Relaxed structures: La3LuO6

One point defect at a time was put into La3LuO6: O vacancy (site 2 of 6); La vacancy (site 1 of 3); La vacancy (site 2 of 3). The perfect cell has 30 atoms. Its lattice was held, and the atoms relaxed.

La3LuO6 (Pm), relaxed in r2SCAN:
{"group": "Pm", "cell": {"a": 6.056, "b": 3.915, "c": 6.589, "beta": 91.55}, "sites": [["La", "1a", 0.7566, 0, 0.663], ["La", "1b", 0.2476, 0.5, 0.8288], ["La", "1b", 0.772, 0.5, 0.1768], ["Lu", "1a", 0.2741, 0, 0.3181], ["O", "1a", 0.0176, 0, 0.0174], ["O", "1a", 0.341, 0, 0.6438], ["O", "1a", 0.633, 0, 0.3234], ["O", "1b", 0.3403, 0.5, 0.1869], ["O", "1b", 0.6409, 0.5, 0.8356], ["O", "1b", 0.9768, 0.5, 0.5062]]}

La3LuO6 (Pm), relaxed in PBEsol:
{"group": "Pm", "cell": {"a": 5.962, "b": 3.87, "c": 6.578, "beta": 90.98}, "sites": [["La", "1a", 0.247, 0, 0.8321], ["La", "1a", 0.7704, 0, 0.1749], ["La", "1b", 0.7585, 0.5, 0.6608], ["Lu", "1b", 0.27, 0.5, 0.3217], ["O", "1a", 0.3417, 0, 0.1852], ["O", "1a", 0.6428, 0, 0.8346], ["O", "1a", 0.9803, 0, 0.5008], ["O", "1b", 0.016, 0.5, 0.0175], ["O", "1b", 0.3406, 0.5, 0.6465], ["O", "1b", 0.6327, 0.5, 0.326]]}

La3LuO6 (Pm), relaxed in r2SCAN+D3(BJ):
{"group": "Pm", "cell": {"a": 6.001, "b": 3.889, "c": 6.603, "beta": 91.03}, "sites": [["La", "1a", 0.247, 0, 0.8318], ["La", "1a", 0.7705, 0, 0.1751], ["La", "1b", 0.7585, 0.5, 0.6607], ["Lu", "1b", 0.27, 0.5, 0.3215], ["O", "1a", 0.3407, 0, 0.1861], ["O", "1a", 0.6434, 0, 0.8344], ["O", "1a", 0.9818, 0, 0.5005], ["O", "1b", 0.0166, 0.5, 0.0183], ["O", "1b", 0.3397, 0.5, 0.6458], ["O", "1b", 0.6319, 0.5, 0.3258]]}

A neutral O vacancy (site 2 of 6) in La3LuO6 (Pm), 30-atom cell, relaxed in r2SCAN:
29
Lattice="6.0555 -3.9155 0.0812 0.0895 3.9155 6.588 -5.966 -3.9155 6.5068" pbc="T T T"
O -0.109 -0.05 0.168
La 1.427 -1.945 1.222
O 4.059 -1.93 1.342
Lu 4.403 -3.969 2.084
O 2.262 -3.922 2.119
O -0.039 -2.322 3.164
O 4.109 -3.955 4.23
La 1.525 -3.952 4.336
La 1.583 0.066 4.444
La -1.422 -1.966 5.438
O 2.197 -1.978 5.437
La 4.633 -1.986 5.488
O -3.791 -1.921 5.488
O 0.042 0.05 6.604
O -0.028 -3.871 6.742
La 1.48 -1.966 7.721
La -4.544 -1.91 7.73
O 4.019 -1.987 7.786
O -1.951 -1.89 7.791
O -3.713 -3.885 8.684
Lu -1.541 -3.826 8.673
O -3.724 0.038 8.712
Lu -1.507 0.071 8.739
O 0.24 -1.949 9.878
O -5.628 -1.928 9.999
O -1.912 -3.872 10.823
O -2.02 -0.064 10.895
La -4.434 0.043 10.917
La -1.268 -1.954 12.085

A neutral O vacancy (site 2 of 6) in La3LuO6 (Pm), 30-atom cell, relaxed in PBEsol:
29
Lattice="5.9621 -3.8699 0.0512 0.0557 3.8699 6.5777 -5.9063 -3.8699 6.5264" pbc="T T T"
O -0.107 -0.046 0.168
La 1.407 -1.928 1.197
O 3.966 -1.912 1.298
O 2.214 -3.879 2.129
Lu 4.351 -3.921 2.092
O -0.031 -2.225 3.171
O 4.015 -3.9 4.232
La 1.476 -3.903 4.32
La 1.513 0.043 4.397
O 2.139 -1.951 5.43
La 4.543 -1.954 5.483
O -3.759 -1.908 5.484
La -1.421 -1.944 5.453
O 0.024 0.047 6.601
O -0.056 -3.832 6.732
La -4.511 -1.896 7.717
La 1.425 -1.939 7.694
O 3.926 -1.964 7.761
O -1.971 -1.875 7.775
O -3.7 -3.844 8.698
Lu -1.539 -3.787 8.687
O -3.708 0.032 8.722
Lu -1.518 0.055 8.747
O 0.165 -1.935 9.828
O -5.623 -1.908 9.958
O -1.951 -3.823 10.832
O -2.031 -0.063 10.889
La -4.432 0.046 10.897
La -1.301 -1.935 12.09

A neutral O vacancy (site 2 of 6) in La3LuO6 (Pm), 30-atom cell, relaxed in r2SCAN+D3(BJ):
29
Lattice="6.0009 -3.8891 0.0542 0.0592 3.8891 6.6029 -5.9417 -3.8891 6.5488" pbc="T T T"
O -0.105 -0.048 0.168
La 1.423 -1.939 1.194
O 4.009 -1.925 1.313
O 2.238 -3.898 2.14
Lu 4.385 -3.944 2.107
O -0.029 -2.202 3.182
O 4.045 -3.917 4.25
La 1.485 -3.918 4.336
La 1.523 0.039 4.409
O 2.15 -1.961 5.454
La 4.573 -1.963 5.506
O -3.795 -1.917 5.501
La -1.43 -1.949 5.477
O 0.008 0.039 6.651
O -0.053 -3.851 6.762
La -4.544 -1.907 7.746
La 1.438 -1.95 7.731
O 3.959 -1.971 7.799
O -1.98 -1.889 7.81
O -3.716 -3.866 8.726
Lu -1.544 -3.81 8.719
O -3.721 0.029 8.753
Lu -1.52 0.055 8.769
O 0.163 -1.94 9.866
O -5.674 -1.919 9.985
O -1.955 -3.848 10.865
O -2.023 -0.054 10.919
La -4.447 0.033 10.94
La -1.312 -1.945 12.127

A neutral O vacancy (site 2 of 6) in La3LuO6 (Pm), 30-atom cell, relaxed in HSE06:
29
Lattice="6.0841 -3.9183 0.1028 0.114 3.9183 6.5492 -5.9701 -3.9183 6.4464" pbc="T T T"
O -0.104 -0.039 0.168
La 1.447 -1.94 1.238
O 4.06 -1.927 1.337
Lu 4.417 -3.968 2.064
O -0.04 -2.36 3.146
O 4.131 -3.959 4.214
La 1.559 -3.955 4.325
La 1.628 0.083 4.457
La -1.417 -1.968 5.383
O 2.233 -1.979 5.409
O -3.787 -1.919 5.444
La 4.671 -1.993 5.452
O 0.06 0.044 6.548
O 0.002 -3.874 6.696
La 1.526 -1.972 7.685
O 4.055 -1.987 7.738
La -4.515 -1.912 7.682
O -1.942 -1.895 7.73
O -3.708 -3.888 8.628
Lu -1.526 -3.832 8.602
O -3.713 0.04 8.644
O 2.382 -0.007 8.655
Lu -1.479 0.077 8.669
O 0.299 -1.949 9.847
O -5.599 -1.928 9.949
O -1.881 -3.875 10.757
O -2.004 -0.064 10.832
La -4.4 0.042 10.85
La -1.231 -1.953 11.994

A neutral La vacancy (site 1 of 3) in La3LuO6 (Pm), 30-atom cell, spin-polarized, relaxed in r2SCAN:
29
Lattice="6.0555 -3.9155 0.0812 0.0895 3.9155 6.588 -5.966 -3.9155 6.5068" pbc="T T T"
La 1.569 -1.81 1.06
O 4.03 -2.111 1.203
Lu 4.493 -3.892 2.34
O 2.008 -3.836 2.269
O -0.026 -1.65 2.926
O 5.92 -2.106 3.406
La 1.643 0.055 4.055
O -1.833 -3.781 4.302
O 3.79 -4.127 4.456
La 1.389 -3.943 4.474
O 1.831 -6.105 5.356
O 2.093 -1.913 5.369
La 4.56 -2.083 5.458
La -1.94 -2.024 5.88
O -0.305 -3.609 6.766
O 5.794 -0.34 6.843
O -0.28 0.021 6.803
La 1.405 -1.854 7.621
O 3.977 -1.66 7.744
O -3.376 0.138 8.44
O -3.341 -3.842 8.475
Lu -1.251 -4.245 8.737
Lu -1.296 0.515 8.74
O -0.882 -1.854 8.921
O 0.219 -2.234 9.842
La -4.192 -0.196 10.533
O -1.876 -3.971 10.842
O -3.624 -1.998 11.888
La -1.186 -2.108 12.079

A neutral La vacancy (site 1 of 3) in La3LuO6 (Pm), 30-atom cell, spin-polarized, relaxed in PBEsol:
29
Lattice="5.9621 -3.8699 0.0512 0.0557 3.8699 6.5777 -5.9063 -3.8699 6.5264" pbc="T T T"
La 1.507 -1.725 1.069
O 3.941 -2.06 1.243
Lu 4.346 -3.905 2.237
O -0.091 -1.676 2.962
O 5.893 -1.91 3.451
La 1.569 0.089 4.117
O 3.724 -3.998 4.343
O -1.763 -3.812 4.258
La 1.36 -3.9 4.396
O 3.961 -0.004 4.356
O 1.883 -5.998 5.296
La 4.463 -2.005 5.435
O 2.009 -1.897 5.352
La -1.789 -1.966 5.679
O -0.342 -0.042 6.719
O -0.347 -3.612 6.761
O 5.629 -0.309 6.817
La 1.319 -1.893 7.583
O 3.792 -1.767 7.73
O -3.369 0.095 8.439
O -3.401 -3.797 8.582
Lu -1.289 0.426 8.706
Lu -1.299 -4.158 8.788
O 1.992 0.061 8.766
O -0.867 -1.86 8.881
O 0.183 -2.208 9.855
La -4.169 -0.206 10.558
O -3.606 -1.941 11.961
La -1.181 -2.071 12.167

A neutral La vacancy (site 1 of 3) in La3LuO6 (Pm), 30-atom cell, spin-polarized, relaxed in r2SCAN+D3(BJ):
29
Lattice="6.0009 -3.8891 0.0542 0.0592 3.8891 6.6029 -5.9417 -3.8891 6.5488" pbc="T T T"
La 1.558 -1.799 1.034
O 4.001 -2.095 1.195
O 2.022 -3.803 2.288
Lu 4.424 -3.868 2.357
O -0.011 -1.642 2.921
O 5.863 -2.113 3.392
La 1.632 0.055 4.025
O -1.846 -3.729 4.331
O 3.73 -4.143 4.494
La 1.327 -3.894 4.465
O 1.69 -6.084 5.37
O 2.058 -1.896 5.365
La 4.51 -2.088 5.462
La -2.041 -2.037 6.001
O -0.333 -3.586 6.781
O 5.709 -0.331 6.842
O -0.268 0.059 6.852
La 1.36 -1.826 7.613
O 3.902 -1.642 7.736
O -3.389 0.108 8.443
O -3.327 -3.769 8.461
Lu -1.258 -4.203 8.767
Lu -1.322 0.522 8.777
O -0.952 -1.823 8.908
O 0.153 -2.224 9.813
La -4.199 -0.215 10.546
O -1.883 -3.95 10.867
O -3.635 -1.989 11.928
La -1.175 -2.107 12.146

A neutral La vacancy (site 2 of 3) in La3LuO6 (Pm), 30-atom cell, spin-polarized, relaxed in r2SCAN:
29
Lattice="6.0555 -3.9155 0.0812 0.0895 3.9155 6.588 -5.966 -3.9155 6.5068" pbc="T T T"
O -0.026 -0.211 0.434
La 1.542 -1.88 1.208
O 2.373 -3.817 2.204
Lu 4.612 -4.038 2.355
O 0.086 1.456 3.326
O 0.191 -1.719 3.373
O 3.902 -3.961 4.447
La 1.481 -3.842 4.408
La 1.73 0 4.365
O 1.988 -5.923 5.348
La -1.497 -2.004 5.377
O 2.387 -1.904 5.525
O 1.89 1.967 5.52
La 4.763 -2.127 5.697
O 0.035 -3.549 6.725
O -0.087 -0.079 6.709
O -2.315 -1.854 7.514
La -4.82 -1.983 7.562
La 1.592 -1.876 7.748
O -1.99 1.86 7.896
O -1.31 -5.769 8.269
Lu -1.388 -3.546 8.514
Lu -1.645 -0.17 8.585
O -3.53 -3.864 8.665
O -3.962 -0.048 8.763
O -0.16 -1.728 9.405
O -1.227 -4.106 10.627
O -1.977 -0.041 10.714
La -4.721 -0.061 10.933

A neutral La vacancy (site 2 of 3) in La3LuO6 (Pm), 30-atom cell, spin-polarized, relaxed in PBEsol:
29
Lattice="5.9621 -3.8699 0.0512 0.0557 3.8699 6.5777 -5.9063 -3.8699 6.5264" pbc="T T T"
O -0.046 -0.247 0.462
La 1.505 -1.909 1.167
O 2.343 -3.783 2.217
Lu 4.556 -4.02 2.363
O 0.173 -1.74 3.328
O 0.1 1.394 3.283
La 1.789 0.023 4.289
La 1.42 -3.78 4.388
O 3.84 -3.925 4.45
O 1.898 -5.806 5.385
La -1.554 -2.048 5.392
O 2.315 -1.871 5.487
O 1.746 1.961 5.472
La 4.698 -2.055 5.598
O 0.016 -3.521 6.717
O -0.057 -0.004 6.837
La -4.812 -1.969 7.558
O -2.281 -1.847 7.566
La 1.527 -1.845 7.696
O -2.022 1.834 7.846
O -1.299 -5.748 8.247
O -3.503 -3.833 8.597
Lu -1.375 -3.563 8.57
Lu -1.66 -0.141 8.658
O 2 -3.936 8.758
O -0.106 -1.777 9.398
O -1.397 -4.003 10.687
O -2.137 0.096 10.708
La -4.663 0.016 10.879

A neutral La vacancy (site 2 of 3) in La3LuO6 (Pm), 30-atom cell, spin-polarized, relaxed in r2SCAN+D3(BJ):
29
Lattice="6.0009 -3.8891 0.0542 0.0592 3.8891 6.6029 -5.9417 -3.8891 6.5488" pbc="T T T"
O -0.037 -0.21 0.427
La 1.554 -1.871 1.195
O 2.335 -3.804 2.211
Lu 4.57 -4.022 2.349
O 0.064 1.479 3.318
O 0.171 -1.704 3.356
O 3.857 -3.933 4.439
La 1.425 -3.825 4.392
La 1.717 0.006 4.354
O 1.956 -5.886 5.353
La -1.506 -1.992 5.411
O 2.327 -1.897 5.524
O 1.848 1.958 5.524
La 4.702 -2.106 5.698
O -0.104 -0.076 6.745
O 0.003 -3.554 6.755
O -2.32 -1.836 7.544
La -4.828 -1.957 7.582
La 1.543 -1.867 7.747
O -2.009 1.846 7.913
O -1.381 -5.739 8.272
Lu -1.418 -3.528 8.549
Lu -1.658 -0.162 8.629
O -3.549 -3.817 8.699
O -3.954 -0.048 8.815
O -0.176 -1.73 9.454
O -1.31 -4.062 10.671
O -1.965 -0.06 10.762
La -4.742 -0.053 10.963
